Relaxed structures: GeSi2C2Sn

One point defect at a time was put into GeSi2C2Sn: Ge vacancy; C interstitial. The perfect cell has 54 atoms. Its lattice was held, and the atoms relaxed.

A neutral Ge vacancy in GeSi2C2Sn (I-4m2), 54-atom cell, relaxed in PBEsol:
{"group": "I-4m2", "cell": {"a": 10.424, "c": 15.21}, "sites": [["C", "4e", 0, 0, 0.1586], ["C", "8i", 0, 0.3342, 0.8375], ["C", "8i", 0, 0.3401, 0.1576], ["C", "16j", 0.1614, 0.1674, 0.3332], ["Ge", "8g", 0.1698, 0.1698, 0], ["Ge", "8i", 0, 0.3099, 0.5066], ["Si", "4f", 0, 0.5, 0.5983], ["Si", "8i", 0, 0.1269, 0.6063], ["Si", "8i", 0, 0.1686, 0.9025], ["Si", "16j", 0.161, 0.3293, 0.401], ["Sn", "2c", 0, 0.5, 0.25], ["Sn", "8h", 0.1667, 0.3333, 0.75], ["Sn", "8i", 0, 0.1711, 0.242]]}

A neutral Ge vacancy in GeSi2C2Sn (I-4m2), 54-atom cell, relaxed in r2SCAN:
{"group": "I-4m2", "cell": {"a": 10.481, "c": 15.176}, "sites": [["C", "4e", 0, 0, 0.3407], ["C", "8i", 0, 0.3342, 0.3376], ["C", "8i", 0, 0.3397, 0.658], ["C", "16j", 0.1617, 0.1674, 0.8332], ["Ge", "8g", 0.1692, 0.1692, 0.5], ["Ge", "8i", 0, 0.3112, 0.0054], ["Si", "4f", 0, 0.5, 0.0976], ["Si", "8i", 0, 0.1292, 0.1059], ["Si", "8i", 0, 0.1682, 0.4036], ["Si", "16j", 0.162, 0.3294, 0.9023], ["Sn", "2d", 0, 0.5, 0.75], ["Sn", "8h", 0.1666, 0.3334, 0.25], ["Sn", "8i", 0, 0.1712, 0.7423]]}

A neutral C interstitial in GeSi2C2Sn (I-4m2), 54-atom cell, relaxed in PBEsol:
55
Lattice="0 -10.4245 0 10.4245 0 0 5.2122 -5.2122 7.605" pbc="T T T"
Ge 3.454 -0.09 0.01
Ge 6.97 -0.09 0.01
Si 3.469 -5.319 1.43
Si 6.956 -5.319 1.43
Si 3.479 -8.771 1.53
Si 6.945 -8.771 1.53
Si 10.424 -8.702 1.48
Si 10.424 -5.237 1.491
Si 10.424 -1.771 1.526
Si 3.446 -1.816 1.551
Si 6.979 -1.816 1.551
C 1.757 -8.683 2.436
C 8.668 -8.683 2.436
C 5.212 -5.302 2.387
C 1.742 -5.235 2.439
C 8.682 -5.235 2.439
C 5.212 -8.749 2.475
C 5.212 -1.795 2.473
C 8.72 -1.766 2.525
C 12.129 -1.766 2.525
Sn 5.212 -3.569 3.74
Sn 5.212 -10.492 3.8
Sn 8.673 -10.398 3.761
Sn 12.176 -10.398 3.761
Sn 5.212 -6.995 3.778
Sn 8.672 -6.954 3.76
Sn 12.177 -6.954 3.76
Sn 8.721 -3.531 3.814
Sn 12.128 -3.531 3.814
C 10.424 -9.967 4.952
C 10.424 -6.848 5.043
C 6.959 -10.469 5.108
C 13.889 -10.469 5.108
C 6.949 -6.99 5.102
C 13.9 -6.99 5.102
C 3.486 -3.544 5.078
C 6.938 -3.544 5.078
C 10.424 -3.632 5.246
Si 6.962 -12.229 6.041
Si 13.887 -12.229 6.041
Si 6.947 -8.726 6.075
Si 13.902 -8.726 6.075
Si 10.424 -8.419 6.05
Si 6.942 -5.258 6.071
Si 10.424 -5.313 6.125
Si 13.907 -5.258 6.071
C 10.424 -12.937 6.192
Si 10.424 -11.12 6.363
Ge 8.768 -12.371 7.481
Ge 12.081 -12.371 7.481
Ge 5.212 -12.18 7.572
Ge 5.212 -8.708 7.595
Ge 8.698 -8.734 7.579
Ge 12.151 -8.734 7.579
Ge 5.212 -5.252 7.602

A neutral C interstitial in GeSi2C2Sn (I-4m2), 54-atom cell, relaxed in r2SCAN:
55
Lattice="0 -10.481 0 10.481 0 0 5.2405 -5.2405 7.5882" pbc="T T T"
Ge 3.498 -3.495 0.002
Ge 6.983 -3.495 0.002
Si 3.529 -8.762 1.46
Si 6.952 -8.762 1.46
Si 10.481 -8.752 1.451
Si 3.475 -5.253 1.495
Si 7.006 -5.253 1.495
Si 10.481 -5.27 1.473
Si 3.473 -1.765 1.523
Si 7.008 -1.765 1.523
Si 10.481 -1.766 1.5
C 1.771 -8.745 2.413
C 8.71 -8.745 2.413
C 5.241 -8.762 2.46
C 1.751 -5.281 2.452
C 5.241 -5.27 2.462
C 8.73 -5.281 2.452
C 5.241 -1.772 2.483
C 8.769 -1.759 2.51
C 12.193 -1.759 2.51
Sn 5.241 -10.504 3.791
Sn 8.723 -10.453 3.764
Sn 12.239 -10.453 3.764
Sn 5.241 -7.013 3.783
Sn 8.719 -7.026 3.756
Sn 12.244 -7.026 3.756
Sn 8.743 -3.554 3.751
Sn 12.219 -3.554 3.751
Sn 5.241 -3.525 3.787
C 10.481 -10.174 5.024
C 10.481 -7.052 5.044
C 6.994 -10.496 5.101
C 13.968 -10.496 5.101
C 6.991 -7.015 5.099
C 13.971 -7.015 5.099
C 10.481 -3.895 5.068
C 7.009 -3.524 5.09
C 13.953 -3.524 5.09
C 10.481 -13.286 5.923
Si 7.008 -12.247 6.064
Si 13.954 -12.247 6.064
Si 6.99 -8.752 6.093
Si 13.972 -8.752 6.093
Si 10.481 -8.614 6.078
Si 10.481 -5.498 6.085
Si 6.995 -5.268 6.082
Si 13.967 -5.268 6.082
Si 10.481 -11.569 6.225
Ge 5.241 -12.248 7.55
Ge 8.737 -12.229 7.578
Ge 12.225 -12.229 7.578
Ge 5.241 -8.751 7.587
Ge 5.241 -5.271 7.568
Ge 8.741 -5.285 7.579
Ge 12.221 -5.285 7.579
